Relaxed structures: SnSi4Ge2C

Biaxial strain was applied to SnSi4Ge2C in the (001) plane. Positive strain is tensile. Indices refer to the conventional cell of the ordered crystal (Pm). The atoms and the rest of the lattice relaxed, so that the only stress is the imposed one.

SnSi4Ge2C (Pm), relaxed in optPBE-vdW (VASP):
{"group": "Pm", "cell": {"a": 6.274, "b": 3.827, "c": 6.722, "beta": 90.23}, "sites": [["C", "1a", 0.9339, 0, 0.8404], ["Ge", "1a", 0.4305, 0, 0.1469], ["Ge", "1b", 0.0565, 0.5, 0.7154], ["Si", "1a", 0.0495, 0, 0.1014], ["Si", "1a", 0.6236, 0, 0.8327], ["Si", "1b", 0.4573, 0.5, 0.6879], ["Si", "1b", 0.5195, 0.5, 0.3436], ["Sn", "1b", 0.9292, 0.5, 0.3317]]}

SnSi4Ge2C (Pm), relaxed in r2SCAN+SOC (our DFT code):
{"group": "Pm", "cell": {"a": 6.211, "b": 3.779, "c": 6.641, "beta": 90.14}, "sites": [["C", "1a", 0.9349, 0, 0.8394], ["Ge", "1a", 0.4306, 0, 0.1472], ["Ge", "1b", 0.0558, 0.5, 0.7147], ["Si", "1a", 0.0504, 0, 0.1024], ["Si", "1a", 0.6233, 0, 0.8332], ["Si", "1b", 0.455, 0.5, 0.6878], ["Si", "1b", 0.5206, 0.5, 0.3429], ["Sn", "1b", 0.9293, 0.5, 0.3323]]}

SnSi4Ge2C (Pm), relaxed in LDA (CP2K):
{"group": "Pm", "cell": {"a": 6.128, "b": 3.719, "c": 6.564, "beta": 90.07}, "sites": [["C", "1a", 0.9357, 0, 0.8388], ["Ge", "1a", 0.4315, 0, 0.146], ["Ge", "1b", 0.055, 0.5, 0.7152], ["Si", "1a", 0.0508, 0, 0.1025], ["Si", "1a", 0.6243, 0, 0.8326], ["Si", "1b", 0.4536, 0.5, 0.6885], ["Si", "1b", 0.5201, 0.5, 0.3434], ["Sn", "1b", 0.9292, 0.5, 0.333]]}

SnSi4Ge2C (Pm), -1% biaxial strain in the (001) plane, relaxed in r2SCAN (our DFT code):
{"group": "Pm", "cell": {"a": 6.149, "b": 3.742, "c": 6.677, "beta": 90.15}, "sites": [["C", "1a", 0.9356, 0, 0.839], ["Ge", "1a", 0.4317, 0, 0.1467], ["Ge", "1b", 0.0553, 0.5, 0.7149], ["Si", "1a", 0.0503, 0, 0.1011], ["Si", "1a", 0.6227, 0, 0.8336], ["Si", "1b", 0.4543, 0.5, 0.6871], ["Si", "1b", 0.5196, 0.5, 0.3441], ["Sn", "1b", 0.9306, 0.5, 0.3335]]}

SnSi4Ge2C (Pm), -1% biaxial strain in the (001) plane, relaxed in PBEsol (our DFT code):
{"group": "Pm", "cell": {"a": 6.121, "b": 3.718, "c": 6.704, "beta": 90.09}, "sites": [["C", "1a", 0.9367, 0, 0.837], ["Ge", "1a", 0.4336, 0, 0.1447], ["Ge", "1b", 0.0544, 0.5, 0.7167], ["Si", "1a", 0.051, 0, 0.0972], ["Si", "1a", 0.6246, 0, 0.8335], ["Si", "1b", 0.454, 0.5, 0.6891], ["Si", "1b", 0.5153, 0.5, 0.3467], ["Sn", "1b", 0.9305, 0.5, 0.3352]]}

SnSi4Ge2C (Pm), -1% biaxial strain in the (001) plane, relaxed in optPBE-vdW (VASP):
{"group": "Pm", "cell": {"a": 6.212, "b": 3.787, "c": 6.763, "beta": 90.23}, "sites": [["C", "1a", 0.9346, 0, 0.8401], ["Ge", "1a", 0.4317, 0, 0.1465], ["Ge", "1b", 0.0561, 0.5, 0.7151], ["Si", "1a", 0.0495, 0, 0.0999], ["Si", "1a", 0.6229, 0, 0.8333], ["Si", "1b", 0.4566, 0.5, 0.6874], ["Si", "1b", 0.5183, 0.5, 0.345], ["Sn", "1b", 0.9304, 0.5, 0.3327]]}

SnSi4Ge2C (Pm), -1% biaxial strain in the (001) plane, relaxed in r2SCAN+SOC (our DFT code):
{"group": "Pm", "cell": {"a": 6.15, "b": 3.741, "c": 6.675, "beta": 90.15}, "sites": [["C", "1a", 0.9356, 0, 0.839], ["Ge", "1a", 0.4317, 0, 0.1468], ["Ge", "1b", 0.0553, 0.5, 0.7147], ["Si", "1a", 0.0503, 0, 0.1013], ["Si", "1a", 0.6227, 0, 0.8337], ["Si", "1b", 0.4543, 0.5, 0.6871], ["Si", "1b", 0.5197, 0.5, 0.3441], ["Sn", "1b", 0.9305, 0.5, 0.3334]]}

SnSi4Ge2C (Pm), -1% biaxial strain in the (001) plane, relaxed in HSE06 (our DFT code):
{"group": "Pm", "cell": {"a": 6.134, "b": 3.732, "c": 6.68, "beta": 90.11}, "sites": [["C", "1a", 0.9364, 0, 0.8378], ["Ge", "1a", 0.4321, 0, 0.1465], ["Ge", "1b", 0.0544, 0.5, 0.7148], ["Si", "1a", 0.0499, 0, 0.0999], ["Si", "1a", 0.6237, 0, 0.834], ["Si", "1b", 0.4544, 0.5, 0.6883], ["Si", "1b", 0.5186, 0.5, 0.3455], ["Sn", "1b", 0.9303, 0.5, 0.333]]}

SnSi4Ge2C (Pm), -1% biaxial strain in the (001) plane, relaxed in LDA (CP2K):
{"group": "Pm", "cell": {"a": 6.066, "b": 3.683, "c": 6.615, "beta": 90.08}, "sites": [["C", "1a", 0.9363, 0, 0.8386], ["Ge", "1a", 0.4328, 0, 0.1455], ["Ge", "1b", 0.0546, 0.5, 0.7148], ["Si", "1a", 0.0508, 0, 0.1005], ["Si", "1a", 0.6234, 0, 0.8336], ["Si", "1b", 0.4532, 0.5, 0.6879], ["Si", "1b", 0.5184, 0.5, 0.345], ["Sn", "1b", 0.9304, 0.5, 0.3341]]}

SnSi4Ge2C (Pm), +1% biaxial strain in the (001) plane, relaxed in r2SCAN (our DFT code):
{"group": "Pm", "cell": {"a": 6.273, "b": 3.818, "c": 6.613, "beta": 90.12}, "sites": [["C", "1a", 0.9342, 0, 0.8399], ["Ge", "1a", 0.4297, 0, 0.1476], ["Ge", "1b", 0.0563, 0.5, 0.7147], ["Si", "1a", 0.0506, 0, 0.1034], ["Si", "1a", 0.6239, 0, 0.8328], ["Si", "1b", 0.456, 0.5, 0.6885], ["Si", "1b", 0.5212, 0.5, 0.3418], ["Sn", "1b", 0.9281, 0.5, 0.3312]]}

SnSi4Ge2C (Pm), +1% biaxial strain in the (001) plane, relaxed in PBEsol (our DFT code):
{"group": "Pm", "cell": {"a": 6.245, "b": 3.793, "c": 6.603, "beta": 90.04}, "sites": [["C", "1a", 0.9355, 0, 0.8374], ["Ge", "1a", 0.4307, 0, 0.1456], ["Ge", "1b", 0.0552, 0.5, 0.7176], ["Si", "1a", 0.0508, 0, 0.101], ["Si", "1a", 0.6263, 0, 0.8315], ["Si", "1b", 0.4549, 0.5, 0.6904], ["Si", "1b", 0.5185, 0.5, 0.3434], ["Sn", "1b", 0.9279, 0.5, 0.333]]}

SnSi4Ge2C (Pm), +1% biaxial strain in the (001) plane, relaxed in optPBE-vdW (VASP):
{"group": "Pm", "cell": {"a": 6.338, "b": 3.864, "c": 6.694, "beta": 90.22}, "sites": [["C", "1a", 0.9331, 0, 0.841], ["Ge", "1a", 0.4296, 0, 0.1473], ["Ge", "1b", 0.0569, 0.5, 0.7153], ["Si", "1a", 0.0497, 0, 0.1024], ["Si", "1a", 0.6243, 0, 0.8324], ["Si", "1b", 0.4582, 0.5, 0.6885], ["Si", "1b", 0.5202, 0.5, 0.3425], ["Sn", "1b", 0.928, 0.5, 0.3306]]}

SnSi4Ge2C (Pm), +1% biaxial strain in the (001) plane, relaxed in r2SCAN+SOC (our DFT code):
{"group": "Pm", "cell": {"a": 6.274, "b": 3.817, "c": 6.612, "beta": 90.12}, "sites": [["C", "1a", 0.9342, 0, 0.8399], ["Ge", "1a", 0.4297, 0, 0.1477], ["Ge", "1b", 0.0563, 0.5, 0.7145], ["Si", "1a", 0.0506, 0, 0.1035], ["Si", "1a", 0.6239, 0, 0.833], ["Si", "1b", 0.456, 0.5, 0.6885], ["Si", "1b", 0.5213, 0.5, 0.3418], ["Sn", "1b", 0.9281, 0.5, 0.3311]]}

SnSi4Ge2C (Pm), +1% biaxial strain in the (001) plane, relaxed in HSE06 (our DFT code):
{"group": "Pm", "cell": {"a": 6.258, "b": 3.808, "c": 6.607, "beta": 90.07}, "sites": [["C", "1a", 0.9352, 0, 0.8386], ["Ge", "1a", 0.4299, 0, 0.1476], ["Ge", "1b", 0.0555, 0.5, 0.7147], ["Si", "1a", 0.0501, 0, 0.1028], ["Si", "1a", 0.625, 0, 0.8331], ["Si", "1b", 0.4558, 0.5, 0.6896], ["Si", "1b", 0.5207, 0.5, 0.343], ["Sn", "1b", 0.9278, 0.5, 0.3308]]}

SnSi4Ge2C (Pm), +1% biaxial strain in the (001) plane, relaxed in LDA (CP2K):
{"group": "Pm", "cell": {"a": 6.188, "b": 3.757, "c": 6.525, "beta": 90.05}, "sites": [["C", "1a", 0.935, 0, 0.8392], ["Ge", "1a", 0.4303, 0, 0.1464], ["Ge", "1b", 0.0553, 0.5, 0.7154], ["Si", "1a", 0.0509, 0, 0.104], ["Si", "1a", 0.625, 0, 0.8319], ["Si", "1b", 0.4543, 0.5, 0.6891], ["Si", "1b", 0.5211, 0.5, 0.3419], ["Sn", "1b", 0.9281, 0.5, 0.332]]}

SnSi4Ge2C (Pm), +2% biaxial strain in the (001) plane, relaxed in r2SCAN (our DFT code):
{"group": "Pm", "cell": {"a": 6.335, "b": 3.855, "c": 6.585, "beta": 90.1}, "sites": [["C", "1a", 0.9334, 0, 0.8405], ["Ge", "1a", 0.4288, 0, 0.1481], ["Ge", "1b", 0.0567, 0.5, 0.7145], ["Si", "1a", 0.0506, 0, 0.1045], ["Si", "1a", 0.6245, 0, 0.8326], ["Si", "1b", 0.4571, 0.5, 0.6891], ["Si", "1b", 0.5218, 0.5, 0.3406], ["Sn", "1b", 0.927, 0.5, 0.33]]}

SnSi4Ge2C (Pm), +2% biaxial strain in the (001) plane, relaxed in PBEsol (our DFT code):
{"group": "Pm", "cell": {"a": 6.307, "b": 3.831, "c": 6.571, "beta": 90.0}, "sites": [["C", "1a", 0.9348, 0, 0.162], ["Ge", "1a", 0.4296, 0, 0.854], ["Ge", "1b", 0.0556, 0.5, 0.2823], ["Si", "1a", 0.0509, 0, 0.8978], ["Si", "1a", 0.6271, 0, 0.1689], ["Si", "1b", 0.456, 0.5, 0.3089], ["Si", "1b", 0.5192, 0.5, 0.658], ["Sn", "1b", 0.9267, 0.5, 0.668]]}

SnSi4Ge2C (Pm), +2% biaxial strain in the (001) plane, relaxed in optPBE-vdW (VASP):
{"group": "Pm", "cell": {"a": 6.4, "b": 3.902, "c": 6.666, "beta": 90.2}, "sites": [["C", "1a", 0.9323, 0, 0.8417], ["Ge", "1a", 0.4287, 0, 0.1477], ["Ge", "1b", 0.0573, 0.5, 0.7153], ["Si", "1a", 0.0497, 0, 0.1034], ["Si", "1a", 0.625, 0, 0.8322], ["Si", "1b", 0.4594, 0.5, 0.6891], ["Si", "1b", 0.5209, 0.5, 0.3413], ["Sn", "1b", 0.9268, 0.5, 0.3294]]}

SnSi4Ge2C (Pm), +2% biaxial strain in the (001) plane, relaxed in r2SCAN+SOC (our DFT code):
{"group": "Pm", "cell": {"a": 6.336, "b": 3.855, "c": 6.585, "beta": 90.11}, "sites": [["C", "1a", 0.9334, 0, 0.8405], ["Ge", "1a", 0.4288, 0, 0.1482], ["Ge", "1b", 0.0567, 0.5, 0.7144], ["Si", "1a", 0.0506, 0, 0.1045], ["Si", "1a", 0.6245, 0, 0.8328], ["Si", "1b", 0.4571, 0.5, 0.6891], ["Si", "1b", 0.5219, 0.5, 0.3407], ["Sn", "1b", 0.927, 0.5, 0.3299]]}

SnSi4Ge2C (Pm), +2% biaxial strain in the (001) plane, relaxed in HSE06 (our DFT code):
{"group": "Pm", "cell": {"a": 6.32, "b": 3.845, "c": 6.578, "beta": 90.04}, "sites": [["C", "1a", 0.9344, 0, 0.8391], ["Ge", "1a", 0.4289, 0, 0.1482], ["Ge", "1b", 0.0559, 0.5, 0.7143], ["Si", "1a", 0.0501, 0, 0.104], ["Si", "1a", 0.6256, 0, 0.833], ["Si", "1b", 0.4569, 0.5, 0.6903], ["Si", "1b", 0.5214, 0.5, 0.3418], ["Sn", "1b", 0.9267, 0.5, 0.3294]]}

SnSi4Ge2C (Pm), +2% biaxial strain in the (001) plane, relaxed in LDA (CP2K):
{"group": "Pm", "cell": {"a": 6.25, "b": 3.794, "c": 6.494, "beta": 90.02}, "sites": [["C", "1a", 0.9342, 0, 0.8398], ["Ge", "1a", 0.4294, 0, 0.1468], ["Ge", "1b", 0.0556, 0.5, 0.7155], ["Si", "1a", 0.0509, 0, 0.1052], ["Si", "1a", 0.6257, 0, 0.8315], ["Si", "1b", 0.4553, 0.5, 0.6898], ["Si", "1b", 0.5219, 0.5, 0.3406], ["Sn", "1b", 0.9271, 0.5, 0.3309]]}

SnSi4Ge2C (Pm), +2% biaxial strain in the (001) plane, other dimensions held, relaxed in r2SCAN (our DFT code):
{"group": "Pm", "cell": {"a": 6.335, "b": 3.855, "c": 6.642, "beta": 90.14}, "sites": [["C", "1a", 0.9333, 0, 0.8413], ["Ge", "1a", 0.4291, 0, 0.148], ["Ge", "1b", 0.0564, 0.5, 0.7144], ["Si", "1a", 0.0504, 0, 0.1039], ["Si", "1a", 0.624, 0, 0.8332], ["Si", "1b", 0.4573, 0.5, 0.6882], ["Si", "1b", 0.5219, 0.5, 0.341], ["Sn", "1b", 0.9276, 0.5, 0.33]]}

SnSi4Ge2C (Pm), +2% biaxial strain in the (001) plane, other dimensions held, relaxed in PBEsol (our DFT code):
{"group": "Pm", "cell": {"a": 6.307, "b": 3.831, "c": 6.643, "beta": 90.07}, "sites": [["C", "1a", 0.9345, 0, 0.839], ["Ge", "1a", 0.4301, 0, 0.1461], ["Ge", "1b", 0.0552, 0.5, 0.7173], ["Si", "1a", 0.0506, 0, 0.1013], ["Si", "1a", 0.6263, 0, 0.832], ["Si", "1b", 0.4563, 0.5, 0.6899], ["Si", "1b", 0.5194, 0.5, 0.3426], ["Sn", "1b", 0.9276, 0.5, 0.3319]]}

SnSi4Ge2C (Pm), +2% biaxial strain in the (001) plane, other dimensions held, relaxed in optPBE-vdW (VASP):
{"group": "Pm", "cell": {"a": 6.4, "b": 3.902, "c": 6.723, "beta": 90.23}, "sites": [["C", "1a", 0.9322, 0, 0.8424], ["Ge", "1a", 0.429, 0, 0.1476], ["Ge", "1b", 0.0569, 0.5, 0.7151], ["Si", "1a", 0.0494, 0, 0.1027], ["Si", "1a", 0.6245, 0, 0.8327], ["Si", "1b", 0.4596, 0.5, 0.6883], ["Si", "1b", 0.5209, 0.5, 0.3417], ["Sn", "1b", 0.9275, 0.5, 0.3295]]}

SnSi4Ge2C (Pm), +2% biaxial strain in the (001) plane, other dimensions held, relaxed in r2SCAN+SOC (our DFT code):
{"group": "Pm", "cell": {"a": 6.336, "b": 3.855, "c": 6.641, "beta": 90.14}, "sites": [["C", "1a", 0.9333, 0, 0.8413], ["Ge", "1a", 0.4291, 0, 0.1481], ["Ge", "1b", 0.0564, 0.5, 0.7142], ["Si", "1a", 0.0504, 0, 0.1039], ["Si", "1a", 0.6239, 0, 0.8333], ["Si", "1b", 0.4573, 0.5, 0.6883], ["Si", "1b", 0.522, 0.5, 0.341], ["Sn", "1b", 0.9276, 0.5, 0.3299]]}

SnSi4Ge2C (Pm), +2% biaxial strain in the (001) plane, other dimensions held, relaxed in HSE06 (our DFT code):
{"group": "Pm", "cell": {"a": 6.32, "b": 3.845, "c": 6.638, "beta": 90.1}, "sites": [["C", "1a", 0.9343, 0, 0.8399], ["Ge", "1a", 0.4293, 0, 0.1481], ["Ge", "1b", 0.0555, 0.5, 0.7142], ["Si", "1a", 0.0499, 0, 0.1034], ["Si", "1a", 0.625, 0, 0.8335], ["Si", "1b", 0.4571, 0.5, 0.6893], ["Si", "1b", 0.5215, 0.5, 0.3421], ["Sn", "1b", 0.9274, 0.5, 0.3295]]}

SnSi4Ge2C (Pm), +2% biaxial strain in the (001) plane, other dimensions held, relaxed in LDA (CP2K):
{"group": "Pm", "cell": {"a": 6.25, "b": 3.794, "c": 6.564, "beta": 90.07}, "sites": [["C", "1a", 0.934, 0, 0.8408], ["Ge", "1a", 0.4298, 0, 0.1468], ["Ge", "1b", 0.0552, 0.5, 0.7152], ["Si", "1a", 0.0506, 0, 0.1043], ["Si", "1a", 0.625, 0, 0.8323], ["Si", "1b", 0.4557, 0.5, 0.6887], ["Si", "1b", 0.5219, 0.5, 0.3411], ["Sn", "1b", 0.9278, 0.5, 0.3308]]}
